Relaxed structures: IrRh2Al3

Films of IrRh2Al3 with (001) faces were cut to different thicknesses. Each has the bulk's composition, and bare surfaces. Indices refer to the conventional cell of the ordered crystal (C2/m). On the cubic axes of the simpler crystal in which Rh and Ir aren't told apart, (001) is of the type {110}. The in-plane lattice was held at the bulk's, and all atoms relaxed.

The (001) surface of IrRh2Al3 (C2/m), 6.3 Å film, relaxed in PBEsol (VASP):
12
Lattice="5.1607 -0.0002 0 -1.7299 4.8622 0 0 0 17.2189" pbc="T T F"
Al 0.857 1.216 6.446
Al 2.573 3.647 6.446
Ir 3.438 1.216 6.594
Rh -0.008 3.647 6.588
Al -0.863 2.435 8.609
Rh 1.705 2.438 8.609
Rh -1.72 4.855 8.609
Al 0.847 4.858 8.609
Ir 3.438 1.216 10.625
Rh -0.008 3.647 10.631
Al 0.857 1.216 10.773
Al 2.573 3.647 10.773

The (001) surface of IrRh2Al3 (C2/m), 12.6 Å film, relaxed in PBEsol (VASP):
24
Lattice="5.1607 -0.0002 0 -1.7299 4.8622 0 0 0 23.539" pbc="T T F"
Al 0.857 1.217 6.393
Al 2.572 3.646 6.393
Ir 3.439 1.215 6.591
Rh -0.01 3.649 6.603
Al -0.864 2.434 8.582
Al 0.848 4.86 8.582
Rh 1.711 2.434 8.651
Rh -1.726 4.86 8.657
Al 0.855 1.214 10.706
Ir 3.437 1.216 10.717
Rh -0.008 3.647 10.722
Al 2.573 3.65 10.706
Rh 5.159 0.001 12.817
Al -0.863 2.433 12.833
Ir 1.715 2.431 12.822
Al 0.849 4.86 12.833
Rh 3.441 1.213 14.888
Rh -0.012 3.65 14.882
Al 0.855 1.214 14.957
Al 2.574 3.65 14.957
Ir 1.713 2.433 16.948
Rh -1.729 4.861 16.936
Al 2.58 0.001 17.146
Al 4.295 2.431 17.146

The (001) surface of IrRh2Al3 (C2/m), 19.0 Å film, relaxed in PBEsol (VASP):
36
Lattice="5.1607 -0.0002 0 -1.7299 4.8622 0 0 0 29.8592" pbc="T T F"
Al 0.858 1.216 6.393
Al 2.573 3.646 6.393
Ir 3.44 1.214 6.591
Rh -0.01 3.648 6.605
Al -0.863 2.433 8.58
Al 0.85 4.86 8.58
Rh 1.712 2.434 8.659
Rh -1.726 4.859 8.666
Al 0.855 1.214 10.699
Ir 3.438 1.216 10.733
Rh -0.007 3.646 10.738
Al 2.574 3.649 10.699
Rh 5.158 0.001 12.842
Al -0.862 2.434 12.822
Ir 1.717 2.43 12.834
Al 0.849 4.858 12.822
Al 0.852 1.21 14.93
Rh 3.433 1.219 14.936
Rh -0.004 3.644 14.923
Al 2.576 3.653 14.93
Rh 0 0 17.017
Al 2.58 0.005 17.037
Ir 1.712 2.434 17.025
Al 4.291 2.429 17.037
Rh 3.435 1.217 19.122
Ir -0.009 3.648 19.127
Al 0.855 1.214 19.16
Al 2.574 3.65 19.16
Rh 5.154 0.004 21.193
Rh 1.717 2.43 21.2
Al 2.579 0.004 21.279
Al 4.292 2.431 21.279
Rh 3.438 1.215 23.255
Ir -0.011 3.649 23.269
Al 0.856 1.218 23.467
Al 2.571 3.647 23.467
